Relaxed structures: C26H12Br4FeO2S12

Biaxial strain was applied to C26H12Br4FeO2S12 in the (001) plane. Positive strain is tensile. The atoms and the rest of the lattice relaxed, so that the only stress is the imposed one.

C26H12Br4FeO2S12 (C2/c), spin-polarized, relaxed in r2SCAN+D3(BJ):
{"group": "C2/c", "cell": {"a": 39.478, "b": 6.905, "c": 13.028, "beta": 104.97}, "sites": [["Br", "8f", 0.0331, 0.2047, 0.8835], ["Br", "8f", 0.0394, 0.1935, 0.1913], ["C", "8f", 0.0517, 0.3278, 0.5141], ["C", "8f", 0.0569, 0.339, 0.6198], ["C", "8f", 0.118, 0.3495, 0.5873], ["C", "8f", 0.1198, 0.1453, 0.0722], ["C", "8f", 0.1326, 0.1437, 0.9822], ["C", "8f", 0.1426, 0.1467, 0.1731], ["C", "8f", 0.154, 0.3544, 0.6004], ["C", "8f", 0.1681, 0.3509, 0.5094], ["C", "8f", 0.1685, 0.1435, 0.9914], ["C", "8f", 0.1785, 0.1447, 0.1826], ["C", "8f", 0.1915, 0.1431, 0.0924], ["C", "8f", 0.221, 0.3607, 0.6808], ["C", "8f", 0.2459, 0.1405, 0.2526], ["Fe", "4e", 0, 0.0032, 0.75], ["H", "8f", 0.0263, 0.3165, 0.4577], ["H", "8f", 0.0367, 0.3403, 0.662], ["H", "8f", 0.0918, 0.1453, 0.0638], ["H", "8f", 0.1144, 0.1418, 0.9042], ["H", "8f", 0.1328, 0.1514, 0.2434], ["H", "8f", 0.1785, 0.1427, 0.9215], ["O", "8f", 0.1512, 0.3436, 0.4166], ["S", "8f", 0.0882, 0.3329, 0.4646], ["S", "8f", 0.0997, 0.357, 0.6934], ["S", "8f", 0.1832, 0.363, 0.7255], ["S", "8f", 0.2096, 0.1452, 0.3047], ["S", "8f", 0.2151, 0.3593, 0.5447], ["S", "8f", 0.2372, 0.1403, 0.1149]]}

C26H12Br4FeO2S12 (C2/c), spin-polarized, relaxed in rVV10:
{"group": "C2/c", "cell": {"a": 39.545, "b": 6.921, "c": 12.868, "beta": 105.07}, "sites": [["Br", "8f", 0.0333, 0.2092, 0.8862], ["Br", "8f", 0.0402, 0.1962, 0.1921], ["C", "8f", 0.0507, 0.3272, 0.512], ["C", "8f", 0.056, 0.3397, 0.6196], ["C", "8f", 0.1174, 0.3531, 0.5867], ["C", "8f", 0.1183, 0.1415, 0.0702], ["C", "8f", 0.1308, 0.141, 0.9778], ["C", "8f", 0.1415, 0.142, 0.1726], ["C", "8f", 0.1536, 0.3589, 0.5995], ["C", "8f", 0.1668, 0.1411, 0.9863], ["C", "8f", 0.1675, 0.3549, 0.5068], ["C", "8f", 0.1775, 0.1402, 0.1812], ["C", "8f", 0.1902, 0.1396, 0.0887], ["C", "8f", 0.2212, 0.3654, 0.6814], ["C", "8f", 0.2455, 0.1359, 0.2513], ["Fe", "4e", 0, 0.0034, 0.75], ["H", "8f", 0.0252, 0.314, 0.4545], ["H", "8f", 0.0357, 0.3402, 0.6628], ["H", "8f", 0.0902, 0.1415, 0.0624], ["H", "8f", 0.1123, 0.1402, 0.8986], ["H", "8f", 0.1319, 0.1467, 0.2446], ["H", "8f", 0.1765, 0.1417, 0.9145], ["O", "8f", 0.1504, 0.3467, 0.4118], ["S", "8f", 0.0874, 0.3339, 0.4611], ["S", "8f", 0.0991, 0.3609, 0.6952], ["S", "8f", 0.1832, 0.3682, 0.7275], ["S", "8f", 0.2091, 0.1399, 0.3057], ["S", "8f", 0.215, 0.364, 0.5422], ["S", "8f", 0.2362, 0.1368, 0.1104]]}

C26H12Br4FeO2S12 (C2/c), -2% biaxial strain in the (001) plane, spin-polarized, relaxed in r2SCAN+D3(BJ):
{"group": "C2/c", "cell": {"a": 38.777, "b": 6.772, "c": 13.215, "beta": 103.63}, "sites": [["Br", "8f", 0.0359, 0.2058, 0.876], ["Br", "8f", 0.039, 0.1959, 0.1848], ["C", "8f", 0.0494, 0.3236, 0.5083], ["C", "8f", 0.0533, 0.3339, 0.6117], ["C", "8f", 0.116, 0.3359, 0.5829], ["C", "8f", 0.1213, 0.1616, 0.0683], ["C", "8f", 0.136, 0.1588, 0.9817], ["C", "8f", 0.1429, 0.1629, 0.1683], ["C", "8f", 0.1527, 0.3387, 0.5974], ["C", "8f", 0.1682, 0.3368, 0.5093], ["C", "8f", 0.1725, 0.1572, 0.9937], ["C", "8f", 0.1795, 0.1605, 0.1805], ["C", "8f", 0.1944, 0.1576, 0.0937], ["C", "8f", 0.2199, 0.3454, 0.6793], ["C", "8f", 0.2474, 0.1556, 0.2537], ["Fe", "4e", 0, 0.0027, 0.75], ["H", "8f", 0.0241, 0.3161, 0.4522], ["H", "8f", 0.0321, 0.3389, 0.6518], ["H", "8f", 0.0928, 0.1623, 0.0579], ["H", "8f", 0.1187, 0.1568, 0.9044], ["H", "8f", 0.1317, 0.1675, 0.2359], ["H", "8f", 0.184, 0.154, 0.9266], ["O", "8f", 0.1521, 0.331, 0.418], ["S", "8f", 0.0873, 0.3229, 0.4617], ["S", "8f", 0.0961, 0.3442, 0.6858], ["S", "8f", 0.1807, 0.3461, 0.7209], ["S", "8f", 0.2093, 0.1614, 0.3018], ["S", "8f", 0.2157, 0.3455, 0.5462], ["S", "8f", 0.2408, 0.1539, 0.1191]]}

C26H12Br4FeO2S12 (C2/c), -2% biaxial strain in the (001) plane, spin-polarized, relaxed in rVV10:
{"group": "C2/c", "cell": {"a": 38.745, "b": 6.784, "c": 13.104, "beta": 103.35}, "sites": [["Br", "8f", 0.0369, 0.2087, 0.8763], ["Br", "8f", 0.0398, 0.1996, 0.1841], ["C", "8f", 0.048, 0.3229, 0.5042], ["C", "8f", 0.0516, 0.3331, 0.6089], ["C", "8f", 0.115, 0.3353, 0.5808], ["C", "8f", 0.1206, 0.1614, 0.0657], ["C", "8f", 0.1354, 0.1585, 0.9777], ["C", "8f", 0.1422, 0.1629, 0.1669], ["C", "8f", 0.1519, 0.3387, 0.5955], ["C", "8f", 0.1678, 0.337, 0.5066], ["C", "8f", 0.1722, 0.1569, 0.9896], ["C", "8f", 0.1791, 0.1606, 0.1789], ["C", "8f", 0.1941, 0.1575, 0.0909], ["C", "8f", 0.2197, 0.3456, 0.6793], ["C", "8f", 0.2474, 0.1555, 0.2529], ["Fe", "4e", 0, 0.0017, 0.75], ["H", "8f", 0.0227, 0.3153, 0.447], ["H", "8f", 0.0301, 0.3377, 0.6492], ["H", "8f", 0.0919, 0.1618, 0.0555], ["H", "8f", 0.118, 0.1564, 0.8994], ["H", "8f", 0.1308, 0.1677, 0.2356], ["H", "8f", 0.1837, 0.1532, 0.9213], ["O", "8f", 0.1517, 0.3308, 0.4134], ["S", "8f", 0.0865, 0.3222, 0.4572], ["S", "8f", 0.0946, 0.3429, 0.6851], ["S", "8f", 0.1799, 0.3464, 0.7214], ["S", "8f", 0.209, 0.1618, 0.3023], ["S", "8f", 0.2158, 0.3467, 0.5441], ["S", "8f", 0.2409, 0.1535, 0.116]]}

C26H12Br4FeO2S12 (C2/c), -1% biaxial strain in the (001) plane, spin-polarized, relaxed in r2SCAN+D3(BJ):
{"group": "C2/c", "cell": {"a": 39.173, "b": 6.841, "c": 13.122, "beta": 104.37}, "sites": [["Br", "8f", 0.0345, 0.2061, 0.8797], ["Br", "8f", 0.039, 0.1944, 0.1877], ["C", "8f", 0.0507, 0.3249, 0.5106], ["C", "8f", 0.0552, 0.3363, 0.6151], ["C", "8f", 0.1171, 0.3425, 0.5847], ["C", "8f", 0.1206, 0.154, 0.0705], ["C", "8f", 0.1342, 0.152, 0.9821], ["C", "8f", 0.1428, 0.1548, 0.1709], ["C", "8f", 0.1534, 0.3465, 0.5987], ["C", "8f", 0.1682, 0.3436, 0.5092], ["C", "8f", 0.1703, 0.1507, 0.9927], ["C", "8f", 0.179, 0.1524, 0.1817], ["C", "8f", 0.1929, 0.1503, 0.0931], ["C", "8f", 0.2205, 0.3536, 0.6799], ["C", "8f", 0.2466, 0.1475, 0.2532], ["Fe", "4e", 0, 0.0035, 0.75], ["H", "8f", 0.0254, 0.315, 0.4543], ["H", "8f", 0.0345, 0.3395, 0.6562], ["H", "8f", 0.0923, 0.1546, 0.0612], ["H", "8f", 0.1164, 0.1505, 0.9045], ["H", "8f", 0.1323, 0.1593, 0.24], ["H", "8f", 0.181, 0.1489, 0.9241], ["O", "8f", 0.1517, 0.3367, 0.4171], ["S", "8f", 0.0878, 0.327, 0.4628], ["S", "8f", 0.098, 0.351, 0.6891], ["S", "8f", 0.182, 0.355, 0.723], ["S", "8f", 0.2095, 0.1528, 0.3034], ["S", "8f", 0.2154, 0.3527, 0.5454], ["S", "8f", 0.2389, 0.1467, 0.117]]}

C26H12Br4FeO2S12 (C2/c), -1% biaxial strain in the (001) plane, spin-polarized, relaxed in rVV10:
{"group": "C2/c", "cell": {"a": 39.138, "b": 6.853, "c": 12.986, "beta": 104.29}, "sites": [["Br", "8f", 0.0349, 0.2091, 0.8818], ["Br", "8f", 0.04, 0.1979, 0.1884], ["C", "8f", 0.0494, 0.3255, 0.5089], ["C", "8f", 0.054, 0.3371, 0.615], ["C", "8f", 0.1163, 0.3463, 0.5839], ["C", "8f", 0.1191, 0.1485, 0.0682], ["C", "8f", 0.1327, 0.1473, 0.9779], ["C", "8f", 0.1415, 0.1498, 0.17], ["C", "8f", 0.1529, 0.3511, 0.5974], ["C", "8f", 0.1677, 0.3482, 0.5065], ["C", "8f", 0.169, 0.1472, 0.9882], ["C", "8f", 0.178, 0.1483, 0.1803], ["C", "8f", 0.1918, 0.1467, 0.0901], ["C", "8f", 0.2206, 0.3573, 0.68], ["C", "8f", 0.2462, 0.144, 0.2524], ["Fe", "4e", 0, 0.0026, 0.75], ["H", "8f", 0.0239, 0.3143, 0.4517], ["H", "8f", 0.0332, 0.3393, 0.6571], ["H", "8f", 0.0906, 0.1482, 0.0591], ["H", "8f", 0.1146, 0.1458, 0.8992], ["H", "8f", 0.1311, 0.1543, 0.2403], ["H", "8f", 0.1797, 0.1461, 0.9181], ["O", "8f", 0.151, 0.341, 0.4124], ["S", "8f", 0.0869, 0.3295, 0.4595], ["S", "8f", 0.0971, 0.354, 0.6906], ["S", "8f", 0.1818, 0.3595, 0.7243], ["S", "8f", 0.2088, 0.1491, 0.3042], ["S", "8f", 0.2155, 0.3572, 0.5428], ["S", "8f", 0.2383, 0.1437, 0.1135]]}

C26H12Br4FeO2S12 (C2/c), +1% biaxial strain in the (001) plane, spin-polarized, relaxed in r2SCAN+D3(BJ):
{"group": "C2/c", "cell": {"a": 39.963, "b": 6.979, "c": 12.837, "beta": 106.08}, "sites": [["Br", "8f", 0.03, 0.205, 0.3915], ["Br", "8f", 0.0408, 0.1912, 0.7015], ["C", "8f", 0.054, 0.3323, 0.0223], ["C", "8f", 0.0603, 0.343, 0.1303], ["C", "8f", 0.1176, 0.1329, 0.5764], ["C", "8f", 0.12, 0.3613, 0.0939], ["C", "8f", 0.1287, 0.1323, 0.4827], ["C", "8f", 0.1415, 0.1334, 0.6779], ["C", "8f", 0.1556, 0.3682, 0.1053], ["C", "8f", 0.1639, 0.1325, 0.4889], ["C", "8f", 0.1682, 0.3638, 0.0112], ["C", "8f", 0.1768, 0.131, 0.6844], ["C", "8f", 0.1881, 0.1305, 0.5905], ["C", "8f", 0.2225, 0.3748, 0.1836], ["C", "8f", 0.2441, 0.1264, 0.7505], ["Fe", "4e", 0, 0.0045, 0.25], ["H", "8f", 0.0284, 0.3184, 0.9658], ["H", "8f", 0.041, 0.341, 0.1747], ["H", "8f", 0.09, 0.1332, 0.5701], ["H", "8f", 0.1096, 0.1311, 0.4043], ["H", "8f", 0.133, 0.1383, 0.751], ["H", "8f", 0.1726, 0.134, 0.4161], ["O", "8f", 0.1505, 0.3551, 0.917], ["S", "8f", 0.0893, 0.3429, 0.9697], ["S", "8f", 0.1033, 0.3666, 0.2034], ["S", "8f", 0.186, 0.3774, 0.2318], ["S", "8f", 0.2092, 0.1299, 0.8071], ["S", "8f", 0.2149, 0.3726, 0.0443], ["S", "8f", 0.2333, 0.1277, 0.6098]]}

C26H12Br4FeO2S12 (C2/c), +1% biaxial strain in the (001) plane, spin-polarized, relaxed in rVV10:
{"group": "C2/c", "cell": {"a": 39.926, "b": 6.991, "c": 12.721, "beta": 105.89}, "sites": [["Br", "8f", 0.0309, 0.2101, 0.392], ["Br", "8f", 0.041, 0.1937, 0.6989], ["C", "8f", 0.0526, 0.3303, 0.0177], ["C", "8f", 0.0586, 0.3431, 0.1271], ["C", "8f", 0.1168, 0.1331, 0.5723], ["C", "8f", 0.119, 0.3613, 0.0912], ["C", "8f", 0.1281, 0.1327, 0.4773], ["C", "8f", 0.1407, 0.1337, 0.6754], ["C", "8f", 0.1548, 0.3681, 0.1029], ["C", "8f", 0.1636, 0.1334, 0.4837], ["C", "8f", 0.1678, 0.3634, 0.008], ["C", "8f", 0.1763, 0.1316, 0.682], ["C", "8f", 0.1878, 0.1314, 0.5869], ["C", "8f", 0.2224, 0.3742, 0.1835], ["C", "8f", 0.2441, 0.1272, 0.7495], ["Fe", "4e", 0, 0.005, 0.25], ["H", "8f", 0.0269, 0.3151, 0.96], ["H", "8f", 0.039, 0.3417, 0.1719], ["H", "8f", 0.089, 0.1332, 0.566], ["H", "8f", 0.1089, 0.1318, 0.3977], ["H", "8f", 0.132, 0.1389, 0.7494], ["H", "8f", 0.1724, 0.1353, 0.4099], ["O", "8f", 0.1501, 0.3545, 0.9118], ["S", "8f", 0.0883, 0.3404, 0.9645], ["S", "8f", 0.1018, 0.3685, 0.2023], ["S", "8f", 0.1853, 0.3775, 0.2321], ["S", "8f", 0.2088, 0.1305, 0.807], ["S", "8f", 0.215, 0.3723, 0.0419], ["S", "8f", 0.2334, 0.1288, 0.6062]]}

C26H12Br4FeO2S12 (C2/c), +2% biaxial strain in the (001) plane, spin-polarized, relaxed in r2SCAN+D3(BJ):
{"group": "C2/c", "cell": {"a": 40.356, "b": 7.048, "c": 12.708, "beta": 106.63}, "sites": [["Br", "8f", 0.0278, 0.2062, 0.8964], ["Br", "8f", 0.0417, 0.1869, 0.2092], ["C", "8f", 0.0562, 0.3352, 0.5277], ["C", "8f", 0.0631, 0.3454, 0.6372], ["C", "8f", 0.1166, 0.1278, 0.0783], ["C", "8f", 0.1218, 0.3666, 0.5985], ["C", "8f", 0.1267, 0.1267, 0.9824], ["C", "8f", 0.141, 0.1283, 0.1804], ["C", "8f", 0.1571, 0.3742, 0.609], ["C", "8f", 0.1615, 0.1267, 0.9867], ["C", "8f", 0.1689, 0.3693, 0.5131], ["C", "8f", 0.1759, 0.1252, 0.185], ["C", "8f", 0.1862, 0.1246, 0.0888], ["C", "8f", 0.2237, 0.3812, 0.686], ["C", "8f", 0.2428, 0.1201, 0.2485], ["Fe", "4e", 0, 0.0073, 0.75], ["H", "8f", 0.0306, 0.3205, 0.4709], ["H", "8f", 0.0442, 0.3422, 0.6828], ["H", "8f", 0.0894, 0.1285, 0.0735], ["H", "8f", 0.1072, 0.1252, 0.9036], ["H", "8f", 0.1333, 0.1339, 0.2552], ["H", "8f", 0.1694, 0.1285, 0.9121], ["O", "8f", 0.1508, 0.3595, 0.418], ["S", "8f", 0.0907, 0.3477, 0.4734], ["S", "8f", 0.1059, 0.3708, 0.7102], ["S", "8f", 0.188, 0.3838, 0.7365], ["S", "8f", 0.2089, 0.1237, 0.308], ["S", "8f", 0.2151, 0.3788, 0.5448], ["S", "8f", 0.2308, 0.1215, 0.1059]]}

C26H12Br4FeO2S12 (C2/c), +2% biaxial strain in the (001) plane, spin-polarized, relaxed in rVV10:
{"group": "C2/c", "cell": {"a": 40.318, "b": 7.061, "c": 12.571, "beta": 106.46}, "sites": [["Br", "8f", 0.0283, 0.2109, 0.898], ["Br", "8f", 0.0421, 0.1895, 0.2078], ["C", "8f", 0.0549, 0.3348, 0.5234], ["C", "8f", 0.0615, 0.3463, 0.6345], ["C", "8f", 0.1154, 0.1261, 0.0754], ["C", "8f", 0.121, 0.3688, 0.5965], ["C", "8f", 0.1255, 0.1254, 0.9776], ["C", "8f", 0.14, 0.1265, 0.1789], ["C", "8f", 0.1565, 0.3766, 0.6073], ["C", "8f", 0.1605, 0.1258, 0.9817], ["C", "8f", 0.1686, 0.3715, 0.5102], ["C", "8f", 0.1751, 0.1234, 0.1832], ["C", "8f", 0.1854, 0.1232, 0.0853], ["C", "8f", 0.2238, 0.3832, 0.6864], ["C", "8f", 0.2426, 0.1182, 0.2473], ["Fe", "4e", 0, 0.0079, 0.75], ["H", "8f", 0.0293, 0.3186, 0.4653], ["H", "8f", 0.0424, 0.3428, 0.6806], ["H", "8f", 0.088, 0.1269, 0.0708], ["H", "8f", 0.1058, 0.1244, 0.8977], ["H", "8f", 0.1322, 0.1324, 0.255], ["H", "8f", 0.1685, 0.1284, 0.9057], ["O", "8f", 0.1504, 0.3614, 0.4129], ["S", "8f", 0.0899, 0.3479, 0.4684], ["S", "8f", 0.1046, 0.374, 0.7099], ["S", "8f", 0.1876, 0.3862, 0.7377], ["S", "8f", 0.2084, 0.1215, 0.3085], ["S", "8f", 0.2153, 0.3808, 0.5424], ["S", "8f", 0.2305, 0.1204, 0.1018]]}

C26H12Br4FeO2S12 (C2/c), +2% biaxial strain in the (001) plane, other dimensions held, spin-polarized, relaxed in r2SCAN+D3(BJ):
{"group": "C2/c", "cell": {"a": 40.36, "b": 7.048, "c": 13.011, "beta": 105.54}, "sites": [["Br", "8f", 0.0304, 0.201, 0.8885], ["Br", "8f", 0.0399, 0.191, 0.1987], ["C", "8f", 0.0556, 0.3297, 0.5209], ["C", "8f", 0.0613, 0.3403, 0.6272], ["C", "8f", 0.1203, 0.1418, 0.0768], ["C", "8f", 0.1208, 0.354, 0.5926], ["C", "8f", 0.132, 0.1392, 0.9852], ["C", "8f", 0.1435, 0.1428, 0.1772], ["C", "8f", 0.1561, 0.3599, 0.6046], ["C", "8f", 0.1669, 0.138, 0.9923], ["C", "8f", 0.1692, 0.356, 0.5124], ["C", "8f", 0.1786, 0.1396, 0.1846], ["C", "8f", 0.1904, 0.1374, 0.0928], ["C", "8f", 0.2222, 0.3668, 0.683], ["C", "8f", 0.245, 0.1344, 0.2515], ["Fe", "4e", 0, 0.0033, 0.75], ["H", "8f", 0.0305, 0.3174, 0.4647], ["H", "8f", 0.0418, 0.3394, 0.6703], ["H", "8f", 0.093, 0.1431, 0.0699], ["H", "8f", 0.1135, 0.1374, 0.9076], ["H", "8f", 0.1347, 0.1485, 0.2487], ["H", "8f", 0.176, 0.1371, 0.9212], ["O", "8f", 0.1521, 0.3479, 0.4196], ["S", "8f", 0.0909, 0.337, 0.4701], ["S", "8f", 0.1036, 0.3605, 0.6999], ["S", "8f", 0.1857, 0.369, 0.7295], ["S", "8f", 0.21, 0.1393, 0.306], ["S", "8f", 0.2153, 0.365, 0.546], ["S", "8f", 0.235, 0.134, 0.113]]}

C26H12Br4FeO2S12 (C2/c), +2% biaxial strain in the (001) plane, other dimensions held, spin-polarized, relaxed in rVV10:
{"group": "C2/c", "cell": {"a": 40.323, "b": 7.061, "c": 12.892, "beta": 105.33}, "sites": [["Br", "8f", 0.0312, 0.205, 0.8895], ["Br", "8f", 0.0401, 0.1932, 0.1963], ["C", "8f", 0.0542, 0.3292, 0.5161], ["C", "8f", 0.0596, 0.3414, 0.6237], ["C", "8f", 0.1196, 0.1421, 0.0725], ["C", "8f", 0.1198, 0.3545, 0.5898], ["C", "8f", 0.1315, 0.1395, 0.9797], ["C", "8f", 0.1427, 0.1429, 0.1744], ["C", "8f", 0.1553, 0.3603, 0.6021], ["C", "8f", 0.1667, 0.1383, 0.9872], ["C", "8f", 0.1687, 0.3563, 0.509], ["C", "8f", 0.178, 0.1395, 0.1822], ["C", "8f", 0.1901, 0.1375, 0.0892], ["C", "8f", 0.2221, 0.3674, 0.6826], ["C", "8f", 0.245, 0.1339, 0.2508], ["Fe", "4e", 0, 0.0038, 0.75], ["H", "8f", 0.029, 0.3158, 0.4588], ["H", "8f", 0.0399, 0.3409, 0.6673], ["H", "8f", 0.092, 0.1437, 0.0653], ["H", "8f", 0.113, 0.1383, 0.9008], ["H", "8f", 0.1337, 0.149, 0.2469], ["H", "8f", 0.1759, 0.1377, 0.915], ["O", "8f", 0.1516, 0.3477, 0.4142], ["S", "8f", 0.0899, 0.3356, 0.4646], ["S", "8f", 0.1021, 0.3628, 0.6985], ["S", "8f", 0.185, 0.3699, 0.7296], ["S", "8f", 0.2095, 0.1387, 0.306], ["S", "8f", 0.2154, 0.3659, 0.5432], ["S", "8f", 0.2352, 0.134, 0.1097]]}
